Relaxed structures: Co2NiCu2Al5

Biaxial strain was applied to Co2NiCu2Al5 in the (001) plane. Positive strain is tensile. The atoms and the rest of the lattice relaxed, so that the only stress is the imposed one.

Co2NiCu2Al5 (P4mm), -1.5% biaxial strain in the (001) plane, spin-polarized, relaxed in PBEsol (VASP):
{"group": "P4mm", "cell": {"a": 2.812, "c": 14.999}, "sites": [["Al", "1a", 0, 0, 0.2074], ["Al", "1a", 0, 0, 0.4025], ["Al", "1a", 0, 0, 0.591], ["Al", "1a", 0, 0, 0.8058], ["Al", "1a", 0, 0, 0.9932], ["Co", "1b", 0.5, 0.5, 0.4973], ["Co", "1b", 0.5, 0.5, 0.9003], ["Cu", "1b", 0.5, 0.5, 0.0996], ["Cu", "1b", 0.5, 0.5, 0.6985], ["Ni", "1b", 0.5, 0.5, 0.3044]]}

Co2NiCu2Al5 (P4mm), -0.75% biaxial strain in the (001) plane, spin-polarized, relaxed in PBEsol (VASP):
{"group": "P4mm", "cell": {"a": 2.833, "c": 14.856}, "sites": [["Al", "1a", 0, 0, 0.2073], ["Al", "1a", 0, 0, 0.4025], ["Al", "1a", 0, 0, 0.5914], ["Al", "1a", 0, 0, 0.8054], ["Al", "1a", 0, 0, 0.9933], ["Co", "1b", 0.5, 0.5, 0.4974], ["Co", "1b", 0.5, 0.5, 0.9003], ["Cu", "1b", 0.5, 0.5, 0.0995], ["Cu", "1b", 0.5, 0.5, 0.6986], ["Ni", "1b", 0.5, 0.5, 0.3043]]}

Co2NiCu2Al5 (P4mm), +0.75% biaxial strain in the (001) plane, spin-polarized, relaxed in PBEsol (VASP):
{"group": "P4mm", "cell": {"a": 2.876, "c": 14.599}, "sites": [["Al", "1a", 0, 0, 0.207], ["Al", "1a", 0, 0, 0.4023], ["Al", "1a", 0, 0, 0.592], ["Al", "1a", 0, 0, 0.8049], ["Al", "1a", 0, 0, 0.9937], ["Co", "1b", 0.5, 0.5, 0.4978], ["Co", "1b", 0.5, 0.5, 0.9003], ["Cu", "1b", 0.5, 0.5, 0.0996], ["Cu", "1b", 0.5, 0.5, 0.6986], ["Ni", "1b", 0.5, 0.5, 0.3037]]}

Co2NiCu2Al5 (P4mm), +1.5% biaxial strain in the (001) plane, spin-polarized, relaxed in PBEsol (VASP):
{"group": "P4mm", "cell": {"a": 2.898, "c": 14.465}, "sites": [["Al", "1a", 0, 0, 0.2068], ["Al", "1a", 0, 0, 0.4022], ["Al", "1a", 0, 0, 0.5924], ["Al", "1a", 0, 0, 0.8047], ["Al", "1a", 0, 0, 0.9939], ["Co", "1b", 0.5, 0.5, 0.4982], ["Co", "1b", 0.5, 0.5, 0.9001], ["Cu", "1b", 0.5, 0.5, 0.0998], ["Cu", "1b", 0.5, 0.5, 0.6987], ["Ni", "1b", 0.5, 0.5, 0.3032]]}

Co2NiCu2Al5 (P4mm), +1.5% biaxial strain in the (001) plane, other dimensions held, spin-polarized, relaxed in PBEsol (VASP):
{"group": "P4mm", "cell": {"a": 2.898, "c": 14.727}, "sites": [["Al", "1a", 0, 0, 0.2075], ["Al", "1a", 0, 0, 0.4024], ["Al", "1a", 0, 0, 0.5915], ["Al", "1a", 0, 0, 0.8053], ["Al", "1a", 0, 0, 0.9934], ["Co", "1b", 0.5, 0.5, 0.4977], ["Co", "1b", 0.5, 0.5, 0.9003], ["Cu", "1b", 0.5, 0.5, 0.0996], ["Cu", "1b", 0.5, 0.5, 0.6985], ["Ni", "1b", 0.5, 0.5, 0.3039]]}
